Relaxed structures: Al2CO

One point defect at a time was put into Al2CO: C vacancy; O vacancy; Al vacancy (next to 3 C and 2 O). The perfect cell has 32 atoms. Its lattice was held, and the atoms relaxed.

Al2CO (P-6m2), relaxed in r2SCAN (VASP):
{"group": "P-6m2", "cell": {"a": 3.443, "c": 4.052}, "sites": [["Al", "1a", 0, 0, 0], ["Al", "1f", "2/3", "1/3", 0.5], ["C", "1b", 0, 0, 0.5], ["O", "1e", "2/3", "1/3", 0]]}

A neutral C vacancy in Al2CO (P-6m2), 32-atom cell, spin-polarized, relaxed in r2SCAN (VASP):
{"group": "P-6m2", "cell": {"a": 6.886, "c": 8.104}, "sites": [["Al", "1c", "1/3", "2/3", 0], ["Al", "1d", "1/3", "2/3", 0.5], ["Al", "2g", 0, 0, 0.2575], ["Al", "3j", 0.331, 0.1655, 0], ["Al", "3k", 0.3379, 0.169, 0.5], ["Al", "6n", 0.0004, 0.5002, 0.2502], ["C", "1b", 0, 0, 0.5], ["C", "3j", 0.0026, 0.5013, 0], ["C", "3k", 0.0014, 0.5007, 0.5], ["O", "2h", "1/3", "2/3", 0.2501], ["O", "6n", 0.3439, 0.172, 0.2495]]}

A neutral C vacancy in Al2CO (P-6m2), 32-atom cell, spin-polarized, relaxed in PBEsol (VASP) (doubtful):
{"group": "P-6m2", "cell": {"a": 6.907, "c": 8.133}, "sites": [["Al", "1c", "1/3", "2/3", 0], ["Al", "1d", "1/3", "2/3", 0.5], ["Al", "2g", 0, 0, 0.2573], ["Al", "3j", 0.3364, 0.1682, 0], ["Al", "3k", 0.3389, 0.1694, 0.5], ["Al", "6n", 0.0003, 0.5002, 0.2509], ["C", "1b", 0, 0, 0.5], ["C", "3j", 0.0035, 0.5018, 0], ["C", "3k", 0.0019, 0.501, 0.5], ["O", "2h", "1/3", "2/3", 0.2497], ["O", "6n", 0.3496, 0.1748, 0.2485]]}

A neutral O vacancy in Al2CO (P-6m2), 32-atom cell, relaxed in r2SCAN (VASP):
{"group": "P-6m2", "cell": {"a": 6.886, "c": 8.104}, "sites": [["Al", "1e", "2/3", "1/3", 0], ["Al", "1f", "2/3", "1/3", 0.5], ["Al", "2g", 0, 0, 0.2426], ["Al", "3j", 0.1655, 0.331, 0], ["Al", "3k", 0.1648, 0.3296, 0.5], ["Al", "6n", 0.5003, 0.0006, 0.2487], ["C", "2i", "2/3", "1/3", 0.2501], ["C", "6n", 0.1665, 0.3331, 0.2497], ["O", "1b", 0, 0, 0.5], ["O", "3j", 0.001, 0.5005, 0], ["O", "3k", 0.0009, 0.5004, 0.5]]}

A neutral O vacancy in Al2CO (P-6m2), 32-atom cell, relaxed in PBEsol (VASP):
{"group": "P-6m2", "cell": {"a": 6.907, "c": 8.133}, "sites": [["Al", "1e", "2/3", "1/3", 0], ["Al", "1f", "2/3", "1/3", 0.5], ["Al", "2g", 0, 0, 0.2444], ["Al", "3j", 0.1644, 0.3288, 0], ["Al", "3k", 0.1653, 0.3307, 0.5], ["Al", "6n", 0.5003, 0.0006, 0.2483], ["C", "2i", "2/3", "1/3", 0.2504], ["C", "6n", 0.1664, 0.3329, 0.2497], ["O", "1b", 0, 0, 0.5], ["O", "3j", 0.0003, 0.5002, 0], ["O", "3k", 0.0017, 0.5009, 0.5]]}

A neutral Al vacancy (next to 3 C and 2 O) in Al2CO (P-6m2), 32-atom cell, spin-polarized, relaxed in r2SCAN (VASP):
{"group": "P-6m2", "cell": {"a": 6.886, "c": 8.104}, "sites": [["Al", "1b", 0, 0, 0.5], ["Al", "2i", "2/3", "1/3", 0.2552], ["Al", "3j", 0.5069, 0.0137, 0], ["Al", "3k", 0.5003, 0.0006, 0.5], ["Al", "6n", 0.1625, 0.325, 0.2498], ["C", "1e", "2/3", "1/3", 0], ["C", "1f", "2/3", "1/3", 0.5], ["C", "3j", 0.1824, 0.3647, 0], ["C", "3k", 0.1669, 0.3339, 0.5], ["O", "2g", 0, 0, 0.2482], ["O", "6n", 0.504, 0.0079, 0.25]]}

A neutral Al vacancy (next to 3 C and 2 O) in Al2CO (P-6m2), 32-atom cell, spin-polarized, relaxed in PBEsol (VASP):
{"group": "P-6m2", "cell": {"a": 6.907, "c": 8.133}, "sites": [["Al", "1b", 0, 0, 0.5], ["Al", "2i", "2/3", "1/3", 0.2552], ["Al", "3j", 0.5068, 0.0135, 0], ["Al", "3k", 0.5003, 0.0005, 0.5], ["Al", "6n", 0.1625, 0.325, 0.2495], ["C", "1e", "2/3", "1/3", 0], ["C", "1f", "2/3", "1/3", 0.5], ["C", "3j", 0.1824, 0.3648, 0], ["C", "3k", 0.1669, 0.3338, 0.5], ["O", "2g", 0, 0, 0.2474], ["O", "6n", 0.5038, 0.0075, 0.2501]]}
